Computed properties of Ba2SrB2O6 (C2/m)

The starting structure is a calculated one, made by putting other elements into a structure from the Materials Project or the Crystallography Open Database and relaxing it with the learned potential PET-OMat.

Structure relaxed by r2SCAN in our DFT code. Also run on that structure: the hybrid HSE06 (VASP). Relaxed separately: PBEsol (our DFT code).

Computing times, on virtual CPUs of a shared AMD EPYC server
Method | k-points | One run
r2SCAN (our DFT code) | 7×7×5 | 98 s on 1 CPU
PBEsol (our DFT code) | 7×7×5 | 50 s on 1 CPU
r2SCAN (our DFT code, second run) | 7×7×5 | 64 s on 1 CPU
TASK (VASP) | 7×7×5 | not given
r2SCANh (VASP) | 4×4×3 | not given
HSE06 (VASP) | 4×4×3 | not given
HSE06+BSE (VASP) | 5×5×4 | not given
One run is the wall time to compute the 11-atom cell from scratch, at fixed geometry with those k-points, plus any analysis of its bands, orbitals and charges, which differs between methods. The time of a method with +BSE in its name includes its semilocal bands and screening, but not the run whose gap it borrows.

The crystal is monoclinic (C2/m). Its primitive cell in POSCAR format:
Ba2SrB2O6
1.0
4.9135 -2.7459 0.0287
4.9135 2.7459 0.0287
-3.4434 0 5.9761
B O Sr Ba
2 6 1 2
Direct
0.4486 0.4486 0.2554
0.5514 0.5514 0.7446
0.2883 0.2883 0.1664
0.7117 0.7117 0.8336
0.7479 0.3129 0.2946
0.2521 0.6871 0.7054
0.6871 0.2521 0.7054
0.3129 0.7479 0.2946
0 0 0
0.2062 0.2062 0.683
0.7938 0.7938 0.317

Sr has 6 O at 2.45 to 2.48 Å; B has 3 O at 1.38 to 1.39 Å.

Property | Method and value
Band gap (eV) | r2SCAN gives 4.24, HSE06 gives 5.34, PBEsol gives 3.67
Formation energy (eV/atom) | r2SCAN gives −3.053, PBEsol gives −2.886
Volume per atom (Å³) | r2SCAN gives 14.71, PBEsol gives 14.37
Bulk modulus (GPa) | PBEsol gives 82
Harmonic-mean electron mass (m_e) | r2SCAN gives 0.648, PBEsol gives 0.614
Shear modulus (GPa) | PBEsol gives 33

In r2SCAN the gap is direct; the valence edge is mainly O p. Excitons were added by the Bethe-Salpeter equation (HSE06+BSE, in VASP), on r2SCAN bands moved rigidly to the gap of HSE06. In tests, such excitons' binding energies lay 10 to 90% above those of published calculations. The ions are held still. In a polar crystal their screening weakens the real binding, at times severalfold if it is well under 1 eV. The equation's k-mesh and limited bands can put its refractive index 5% off, or 10% near the absorption edge. HSE06's gap is often 1 to 3 eV too narrow in a wide-gap crystal, and about 1 eV in a thin film, which puts the excitons too low by as much, and an index up to 15% too high. In HSE06+BSE, the lowest direct exciton's binding energy is 0.79 eV and the mean refractive index at 589 nm is 1.84. The binding energy counts from the smallest direct gap, and that exciton is dark or weak.

At 0 K, r2SCAN finds no imaginary vibration at the zone centre.